Relaxed structures: Pd

Films of Pd with (111) faces were cut to different thicknesses. Each has the bulk's composition, and bare surfaces. The in-plane lattice was held at the bulk's, and all atoms relaxed.

The (111) surface of Pd (Fm-3m), 4.5 Å film, relaxed in PBE (VASP):
2
Lattice="2.7873 0 0 -1.3936 2.4138 0 0 0 15.2749" pbc="T T F"
Pd 0 1.609 6.496
Pd 1.394 0.805 8.779
